Relaxed structures: Pt2GeSi

Films of Pt2GeSi with (010) faces were cut to different thicknesses. Each has the bulk's composition, and bare surfaces. Indices refer to the conventional cell of the ordered crystal (Pmc21). The in-plane lattice was held at the bulk's, and all atoms relaxed.

The (010) surface of Pt2GeSi (Pmc21), 6.0 Å film, relaxed in PBEsol (GPAW):
8
Lattice="5.6629 0 0 0 3.6629 0 0 0 18.183" pbc="T T F"
Ge 3.88 0 6.879
Pt 5.549 1.831 6.91
Si 2.007 1.831 7.859
Pt 5.553 0 8.974
Pt 2.721 0 9.209
Si 4.838 1.831 10.324
Ge 1.048 0 11.304
Pt 2.718 1.831 11.273

The (010) surface of Pt2GeSi (Pmc21), 12.0 Å film, relaxed in PBEsol (GPAW):
16
Lattice="5.6629 0 0 0 3.6629 0 0 0 24.1811" pbc="T T F"
Pt 5.557 1.831 6.808
Ge 3.853 0 6.854
Si 1.942 1.831 7.938
Pt 5.611 0 8.87
Pt 2.802 0 9.326
Si 4.625 1.831 10.069
Ge 1.061 0 11.12
Pt 2.864 1.831 11.675
Pt 0.032 1.831 12.506
Ge 3.892 0 13.061
Si 1.793 1.831 14.112
Pt 5.634 0 14.855
Pt 2.779 0 15.311
Si 4.773 1.831 16.243
Ge 1.022 0 17.327
Pt 2.726 1.831 17.373

The (010) surface of Pt2GeSi (Pmc21), 18.0 Å film, relaxed in PBEsol (GPAW):
24
Lattice="5.6629 0 0 0 3.6629 0 0 0 30.1793" pbc="T T F"
Ge 3.824 0 6.817
Pt 5.543 1.831 6.794
Si 1.929 1.831 7.927
Pt 5.599 0 8.842
Pt 2.795 0 9.326
Si 4.61 1.831 10.037
Ge 1.04 0 11.092
Pt 2.867 1.831 11.678
Pt 0.046 1.831 12.496
Ge 3.895 0 13.036
Si 1.823 1.831 14.098
Pt 0.006 0 14.798
Pt 2.837 0 15.382
Si 4.655 1.831 16.081
Ge 1.063 0 17.143
Pt 2.878 1.831 17.683
Pt 0.036 1.831 18.501
Ge 3.871 0 19.087
Si 1.778 1.831 20.143
Pt 5.627 0 20.854
Pt 2.768 0 21.337
Si 4.761 1.831 22.252
Ge 0.992 0 23.362
Pt 2.712 1.831 23.385
